Au3Ge2 (P-1)

The starting structure is a calculated one from the Alexandria database (agm005530632).

We optimised the atoms and lattice with plane-wave PBEsol in our DFT code, keeping the symmetry.

Computing times, on virtual CPUs of a shared AMD EPYC server
Method | k-points | One run
PBEsol (our DFT code) | 7×7×5 | 91 s on 1 CPU
r2SCAN (VASP) | 7×7×5 | not given
r2SCAN-L (VASP) | 7×7×5 | not given
HSE06 (our DFT code) | 7×7×5 | 1.7 min on 12 CPUs
One run is the wall time to compute the 10-atom cell from scratch, at fixed geometry with those k-points, plus any analysis of its bands, orbitals and charges, which differs between methods.

PBEsol: This metal's shear constants change too much with the k-mesh or smearing to give. The density of states is a broadened average over interpolated bands, and can be 20% or more from the value at the Fermi level itself.

Property | PBEsol
Formation energy (eV/atom) | 0.036
Volume per atom (Å³) | 18.43
Bulk modulus (GPa) | 111
Density of states at E_F (states/eV per atom) | 0.35
Highest phonon at Γ (cm⁻¹) | 197

It has no band gap in PBEsol, and the states at the Fermi level are mainly Ge p and Au d. It has none in HSE06 either. The machine-learned potential PET-MAD-S 1.6 has no result, as it relaxes the parent to another structure.

At 0 K, PBEsol finds no imaginary vibration at the zone centre. In PBEsol it is unstable against its elements.

data_Au3Ge2
_symmetry_space_group_name_H-M 'P-1'
_symmetry_Int_Tables_number 2
_cell_length_a 5.297
_cell_length_b 5.643
_cell_length_c 6.735
_cell_angle_alpha 82.86
_cell_angle_beta 79.72
_cell_angle_gamma 68.79
loop_
_atom_site_label
_atom_site_fract_x
_atom_site_fract_y
_atom_site_fract_z
Ge1 0.0679 0.731 0.0214
Ge2 0.7333 0.1057 0.5014
Au1 0.0283 0.3838 0.3206
Au2 0.5851 0.0267 0.1772
Au3 0.4752 0.5603 0.2349